Relaxed structures: Fe4AlSi3

One point defect at a time was put into Fe4AlSi3: Al vacancy; Si vacancy (site 2 of 3); Fe vacancy. The perfect cell has 32 atoms. Its lattice was held, and the atoms relaxed.

A neutral Al vacancy in Fe4AlSi3 (P4/mmm), 32-atom cell, relaxed in r2SCAN:
{"group": "I4/mmm", "cell": {"a": 7.769, "c": 11.003}, "sites": [["Al", "2b", 0, 0, 0.5], ["Al", "4c", 0, 0.5, 0], ["Fe", "16n", 0, 0.2471, 0.1277], ["Fe", "16n", 0, 0.2496, 0.3714], ["Si", "4d", 0, 0.5, 0.25], ["Si", "4e", 0, 0, 0.2484], ["Si", "8f", 0.25, 0.25, 0.25], ["Si", "8h", 0.2474, 0.2474, 0]]}

A neutral Al vacancy in Fe4AlSi3 (P4/mmm), 32-atom cell, relaxed in PBEsol:
{"group": "I4/mmm", "cell": {"a": 7.772, "c": 11.012}, "sites": [["Al", "2b", 0, 0, 0.5], ["Al", "4c", 0, 0.5, 0], ["Fe", "16n", 0, 0.247, 0.1275], ["Fe", "16n", 0, 0.2495, 0.3713], ["Si", "4d", 0, 0.5, 0.25], ["Si", "4e", 0, 0, 0.2478], ["Si", "8f", 0.25, 0.25, 0.25], ["Si", "8h", 0.2468, 0.2468, 0]]}

A neutral Si vacancy (site 2 of 3) in Fe4AlSi3 (P4/mmm), 32-atom cell, relaxed in r2SCAN:
{"group": "I4/mmm", "cell": {"a": 7.769, "c": 11.003}, "sites": [["Al", "8h", 0.246, 0.246, 0.5], ["Fe", "16n", 0, 0.2481, 0.1278], ["Fe", "16n", 0, 0.2535, 0.3692], ["Si", "2a", 0, 0, 0], ["Si", "4c", 0, 0.5, 0], ["Si", "4d", 0, 0.5, 0.25], ["Si", "4e", 0, 0, 0.2552], ["Si", "8f", 0.25, 0.25, 0.25]]}

A neutral Si vacancy (site 2 of 3) in Fe4AlSi3 (P4/mmm), 32-atom cell, relaxed in PBEsol:
{"group": "I4/mmm", "cell": {"a": 7.772, "c": 11.012}, "sites": [["Al", "8h", 0.2449, 0.2449, 0], ["Fe", "16n", 0, 0.2477, 0.3723], ["Fe", "16n", 0, 0.2541, 0.1311], ["Si", "2b", 0, 0, 0.5], ["Si", "4c", 0, 0.5, 0], ["Si", "4d", 0, 0.5, 0.25], ["Si", "4e", 0, 0, 0.2437], ["Si", "8f", 0.25, 0.25, 0.25]]}

A neutral Fe vacancy in Fe4AlSi3 (P4/mmm), 32-atom cell, relaxed in r2SCAN:
{"group": "Imm2", "cell": {"a": 7.769, "b": 7.769, "c": 11.003}, "sites": [["Al", "4c", 0.2403, 0, 0.254], ["Al", "4c", 0.25, 0, 0.7492], ["Fe", "2a", 0, 0, 0.1175], ["Fe", "2a", 0, 0, 0.6196], ["Fe", "2a", 0, 0, 0.8778], ["Fe", "2b", 0, 0.5, 0.1209], ["Fe", "2b", 0, 0.5, 0.3784], ["Fe", "2b", 0, 0.5, 0.6228], ["Fe", "2b", 0, 0.5, 0.8778], ["Fe", "8e", 0.2495, 0.2481, 0.8794], ["Fe", "8e", 0.2496, 0.2501, 0.6217], ["Si", "4c", 0.2478, 0.5, 0.5012], ["Si", "4c", 0.2486, 0, 0.4991], ["Si", "4d", 0, 0.2485, 0.4987], ["Si", "4d", 0, 0.251, 0.2494], ["Si", "4d", 0, 0.2518, 0.7493], ["Si", "4d", 0, 0.2518, 0.0002]]}

A neutral Fe vacancy in Fe4AlSi3 (P4/mmm), 32-atom cell, relaxed in PBEsol:
{"group": "Imm2", "cell": {"a": 7.772, "b": 7.772, "c": 11.012}, "sites": [["Al", "4c", 0.2381, 0, 0.2551], ["Al", "4c", 0.25, 0.5, 0.2492], ["Fe", "2a", 0, 0, 0.117], ["Fe", "2a", 0, 0, 0.6199], ["Fe", "2a", 0, 0, 0.8779], ["Fe", "2b", 0, 0.5, 0.1205], ["Fe", "2b", 0, 0.5, 0.3785], ["Fe", "2b", 0, 0.5, 0.6228], ["Fe", "2b", 0, 0.5, 0.8777], ["Fe", "8e", 0.2493, 0.2477, 0.8795], ["Fe", "8e", 0.2495, 0.2502, 0.6217], ["Si", "4c", 0.2467, 0, 0.4983], ["Si", "4c", 0.2477, 0.5, 0.5013], ["Si", "4d", 0, 0.2458, 0.4974], ["Si", "4d", 0, 0.2503, 0.25], ["Si", "4d", 0, 0.2518, 0.7494], ["Si", "4d", 0, 0.2518, 0.0003]]}
